Relaxed structures: HfNi2Ga

Films of HfNi2Ga with (110) faces were cut to different thicknesses. Each has the bulk's composition, and bare surfaces. The in-plane lattice was held at the bulk's, and all atoms relaxed.

HfNi2Ga (Fm-3m), relaxed in r2SCAN (VASP):
{"group": "Fm-3m", "cell": {"a": 6.015}, "sites": [["Ga", "4b", 0, 0, 0.5], ["Hf", "4a", 0, 0, 0], ["Ni", "8c", 0.25, 0.25, 0.25]]}

The (110) surface of HfNi2Ga (Fm-3m), 4.2 Å film, relaxed in r2SCAN (VASP):
8
Lattice="4.2533 0 0 0 6.015 0 0 0 15.121" pbc="T T F"
Hf 2.127 3.008 6.41
Ga 2.127 0 6.593
Ni 0 1.342 6.653
Ni 0 4.673 6.653
Ni 2.127 1.666 8.468
Ga 0 3.008 8.528
Ni 2.127 4.349 8.468
Hf 0 0 8.711

The (110) surface of HfNi2Ga (Fm-3m), 4.2 Å film, relaxed in PBEsol (VASP):
8
Lattice="4.2383 0 0 0 5.9938 0 0 0 15.121" pbc="T T F"
Hf 2.119 2.997 6.406
Ga 2.119 0 6.588
Ni 0 1.339 6.663
Ni 0 4.655 6.663
Ni 2.119 1.658 8.458
Ga 0 2.997 8.533
Ni 2.119 4.336 8.458
Hf 0 0 8.715

The (110) surface of HfNi2Ga (Fm-3m), 6.4 Å film, relaxed in r2SCAN (VASP):
12
Lattice="4.2533 0 0 0 6.015 0 0 0 17.2419" pbc="T T F"
Hf 2.127 3.008 6.439
Ga 2.127 0 6.543
Ni 0 1.45 6.605
Ni 0 4.565 6.605
Hf 0 0 8.621
Ni 2.127 1.658 8.621
Ga 0 3.008 8.621
Ni 2.127 4.357 8.621
Ni 0 1.45 10.637
Ni 0 4.565 10.637
Ga 2.127 0 10.699
Hf 2.127 3.008 10.803

The (110) surface of HfNi2Ga (Fm-3m), 6.4 Å film, relaxed in PBEsol (VASP):
12
Lattice="4.2383 0 0 0 5.9938 0 0 0 17.2419" pbc="T T F"
Hf 2.119 2.997 6.443
Ga 2.119 0 6.553
Ni 0 1.442 6.61
Ni 0 4.551 6.61
Hf 0 0 8.621
Ni 2.119 1.657 8.621
Ga 0 2.997 8.621
Ni 2.119 4.337 8.621
Ni 0 1.442 10.632
Ni 0 4.551 10.632
Ga 2.119 0 10.688
Hf 2.119 2.997 10.799

The (110) surface of HfNi2Ga (Fm-3m), 8.5 Å film, relaxed in r2SCAN (VASP):
16
Lattice="4.2533 0 0 0 6.015 0 0 0 19.3629" pbc="T T F"
Hf 2.127 3.008 6.364
Ga 2.127 0 6.512
Ni 0 1.434 6.624
Ni 0 4.581 6.624
Ni 2.127 1.62 8.488
Ni 2.127 4.395 8.488
Ga 0 3.008 8.593
Hf 0 0 8.673
Hf 2.127 3.008 10.69
Ga 2.127 0 10.77
Ni 0 1.388 10.875
Ni 0 4.627 10.875
Ni 2.127 1.573 12.739
Ni 2.127 4.442 12.739
Ga 0 3.008 12.851
Hf 0 0 12.999

The (110) surface of HfNi2Ga (Fm-3m), 8.5 Å film, relaxed in PBEsol (VASP):
16
Lattice="4.2383 0 0 0 5.9938 0 0 0 19.3629" pbc="T T F"
Hf 2.119 2.997 6.368
Ga 2.119 0 6.521
Ni 0 1.427 6.636
Ni 0 4.567 6.636
Ni 2.119 1.616 8.485
Ni 2.119 4.378 8.485
Ga 0 2.997 8.606
Hf 0 0 8.678
Hf 2.119 2.997 10.685
Ga 2.119 0 10.757
Ni 0 1.381 10.878
Ni 0 4.612 10.878
Ni 2.119 1.57 12.727
Ni 2.119 4.424 12.727
Ga 0 2.997 12.842
Hf 0 0 12.995
